Relaxed structures: CaAu3Zn3

Films of CaAu3Zn3 with (0001) faces were cut to different thicknesses. Each has the bulk's composition, and bare surfaces. Indices refer to the conventional cell of the ordered crystal (P63/m). The in-plane lattice was held at the bulk's, and all atoms relaxed.

CaAu3Zn3 (P63/m), relaxed in PBEsol:
{"group": "P6_3/m", "cell": {"a": 8.278, "c": 4.187}, "sites": [["Au", "6h", 0.0457, 0.6327, 0.75], ["Ca", "2c", "1/3", "2/3", 0.25], ["Zn", "6h", 0.0061, 0.7972, 0.25]]}

The (0001) surface of CaAu3Zn3 (P63/m), 4.2 Å film, relaxed in r2SCAN:
14
Lattice="8.4371 0 0 -4.2186 7.3068 0 0 0 15.0951" pbc="T T F"
Zn 1.44 0.068 5.956
Zn 7.658 1.213 5.956
Zn 3.557 6.025 5.956
Ca 4.219 2.436 6.54
Au 1.362 2.537 7.066
Au -2.702 4.859 7.066
Au 1.341 7.218 7.066
Au 2.878 0.089 8.029
Au 6.921 2.447 8.029
Au 2.857 4.77 8.029
Ca 0 4.871 8.555
Zn 0.661 1.281 9.139
Zn -3.44 6.093 9.139
Zn 2.778 7.239 9.139

The (0001) surface of CaAu3Zn3 (P63/m), 4.2 Å film, relaxed in PBEsol:
14
Lattice="8.2787 0 0 -4.1393 7.1696 0 0 0 15.0951" pbc="T T F"
Zn 1.437 0.059 5.953
Zn 7.51 1.215 5.953
Zn 3.472 5.896 5.953
Ca 4.139 2.39 6.449
Au 1.321 2.508 7.05
Au -2.628 4.771 7.05
Au 1.307 7.06 7.05
Au 2.833 0.11 8.046
Au 6.767 2.398 8.046
Au 2.818 4.661 8.046
Ca 0 4.78 8.646
Zn 0.668 1.273 9.142
Zn -3.37 5.955 9.142
Zn 2.703 7.111 9.142

The (0001) surface of CaAu3Zn3 (P63/m), 6.3 Å film, relaxed in r2SCAN:
21
Lattice="8.4371 0 0 -4.2186 7.3068 0 0 0 17.1903" pbc="T T F"
Ca 4.219 2.436 5.877
Zn -1.037 2.653 6.412
Zn 2.44 5.082 6.412
Zn -1.402 6.879 6.412
Au 1.446 2.774 6.868
Au -2.539 4.668 6.868
Au 1.094 7.172 6.868
Au 3.148 1.089 8.595
Zn 0.071 1.445 8.595
Au 5.92 2.182 8.595
Au 3.587 4.036 8.595
Ca 0 4.871 8.595
Zn -3.003 6.522 8.595
Zn 2.931 6.646 8.595
Au 1.446 2.774 10.323
Au -2.539 4.668 10.323
Au 1.094 7.172 10.323
Zn -1.037 2.653 10.779
Zn 2.44 5.082 10.779
Zn -1.402 6.879 10.779
Ca 4.219 2.436 11.314

The (0001) surface of CaAu3Zn3 (P63/m), 6.3 Å film, relaxed in PBEsol:
21
Lattice="8.2787 0 0 -4.1393 7.1696 0 0 0 17.1903" pbc="T T F"
Ca 4.139 2.39 5.795
Zn -1.013 2.54 6.398
Zn 2.446 5.022 6.398
Zn -1.434 6.777 6.398
Au 1.461 2.698 6.851
Au -2.533 4.555 6.851
Au 1.072 7.086 6.851
Au 3.123 1.058 8.595
Zn 0.089 1.429 8.595
Au 5.801 2.175 8.595
Au 3.494 3.936 8.595
Ca 0 4.78 8.595
Zn -2.947 6.378 8.595
Zn 2.858 6.532 8.595
Au 1.461 2.698 10.339
Au -2.533 4.555 10.339
Au 1.072 7.086 10.339
Zn -1.013 2.54 10.793
Zn 2.446 5.022 10.793
Zn -1.434 6.777 10.793
Ca 4.139 2.39 11.395

The (0001) surface of CaAu3Zn3 (P63/m), 8.4 Å film, relaxed in r2SCAN:
28
Lattice="8.4371 0 0 -4.2186 7.3068 0 0 0 19.2854" pbc="T T F"
Zn 1.529 0.225 6.223
Zn 7.477 1.212 6.223
Ca 4.219 2.436 6.189
Zn 3.649 5.87 6.223
Au 1.042 2.72 6.593
Au -2.384 5.044 6.593
Au 1.342 6.849 6.593
Au 3.359 0.27 8.065
Au 6.524 2.775 8.065
Au 2.772 4.263 8.065
Ca 0 4.871 8.893
Zn 6.133 0.345 8.954
Zn 1.45 1.823 8.954
Zn 5.072 5.139 8.954
Zn -0.853 2.167 10.332
Zn 2.768 5.484 10.332
Zn -1.915 6.962 10.332
Ca 4.219 2.436 10.393
Au 1.446 3.044 11.22
Au -2.305 4.532 11.22
Au 0.859 7.037 11.22
Au 2.877 0.458 12.692
Au 6.602 2.263 12.692
Au 3.176 4.586 12.692
Zn 0.57 1.437 13.063
Ca 0 4.871 13.097
Zn -3.259 6.095 13.063
Zn 2.689 7.082 13.063

The (0001) surface of CaAu3Zn3 (P63/m), 8.4 Å film, relaxed in PBEsol:
28
Lattice="8.2787 0 0 -4.1393 7.1696 0 0 0 19.2854" pbc="T T F"
Ca 4.139 2.39 6.243
Zn 1.408 0.462 6.427
Zn 7.175 0.988 6.427
Zn 3.835 5.719 6.427
Au 0.598 3.012 6.627
Au -1.83 5.146 6.627
Au 1.232 6.181 6.627
Au 3.337 0.276 8.12
Au 6.372 2.752 8.12
Au 2.71 4.142 8.12
Zn 6.04 0.257 8.839
Zn 1.342 1.811 8.839
Zn 5.037 5.102 8.839
Ca 0 4.78 9.121
Ca 4.139 2.39 10.165
Zn -0.897 2.067 10.447
Zn 2.798 5.359 10.447
Zn -1.901 6.913 10.447
Au 1.43 3.027 11.165
Au -2.232 4.418 11.165
Au 0.803 6.894 11.165
Au 2.908 0.988 12.658
Au 5.969 2.024 12.658
Au 3.541 4.157 12.658
Zn 0.304 1.45 12.858
Zn -3.036 6.181 12.858
Zn 2.731 6.708 12.858
Ca 0 4.78 13.042

The (0001) surface of CaAu3Zn3 (P63/m), 10.5 Å film, relaxed in r2SCAN:
35
Lattice="8.4371 0 0 -4.2186 7.3068 0 0 0 21.3805" pbc="T T F"
Ca 4.219 2.436 6.211
Zn 1.533 0.003 6.464
Zn 7.668 1.326 6.464
Zn 3.455 5.978 6.464
Au 1.392 2.532 6.922
Au -2.722 4.835 6.922
Au 1.33 7.246 6.922
Au 3.285 0.399 8.316
Au 6.449 2.645 8.316
Au 2.922 4.263 8.316
Ca 0 4.871 8.306
Zn 6.935 0.144 9.157
Zn 0.876 1.229 9.157
Zn 4.845 5.934 9.157
Zn -0.981 2.195 10.69
Ca 4.219 2.436 10.69
Au 1.38 3.269 10.69
Au -2.078 4.477 10.69
Zn 2.808 5.359 10.69
Au 0.698 6.868 10.69
Zn -1.827 7.059 10.69
Zn 6.935 0.144 12.224
Zn 0.876 1.229 12.224
Zn 4.845 5.934 12.224
Au 3.285 0.399 13.064
Au 6.449 2.645 13.064
Au 2.922 4.263 13.064
Ca 0 4.871 13.075
Au 1.392 2.532 14.458
Au -2.722 4.835 14.458
Au 1.33 7.246 14.458
Zn 1.533 0.003 14.917
Zn 7.668 1.326 14.917
Zn 3.455 5.978 14.917
Ca 4.219 2.436 15.169

The (0001) surface of CaAu3Zn3 (P63/m), 10.5 Å film, relaxed in PBEsol:
35
Lattice="8.2787 0 0 -4.1393 7.1696 0 0 0 21.3805" pbc="T T F"
Ca 4.139 2.39 6.131
Zn 1.537 0.025 6.411
Zn 7.489 1.318 6.411
Zn 3.392 5.826 6.411
Au 1.355 2.548 6.827
Au -2.61 4.722 6.827
Au 1.255 7.069 6.827
Au 3.228 0.43 8.326
Au 6.292 2.581 8.326
Au 2.898 4.159 8.326
Ca 0 4.78 8.357
Zn 6.765 0.064 9.051
Zn 0.813 1.279 9.051
Zn 4.841 5.826 9.051
Zn -1.003 2.069 10.69
Ca 4.139 2.39 10.69
Au 1.341 3.215 10.69
Au -2.026 4.401 10.69
Zn 2.849 5.266 10.69
Au 0.685 6.724 10.69
Zn -1.846 7.004 10.69
Zn 6.765 0.064 12.33
Zn 0.813 1.279 12.33
Zn 4.841 5.826 12.33
Ca 0 4.78 13.024
Au 3.228 0.43 13.054
Au 6.292 2.581 13.054
Au 2.898 4.159 13.054
Au 1.355 2.548 14.554
Au -2.61 4.722 14.554
Au 1.255 7.069 14.554
Zn 1.537 0.025 14.97
Zn 7.489 1.318 14.97
Zn 3.392 5.826 14.97
Ca 4.139 2.39 15.249
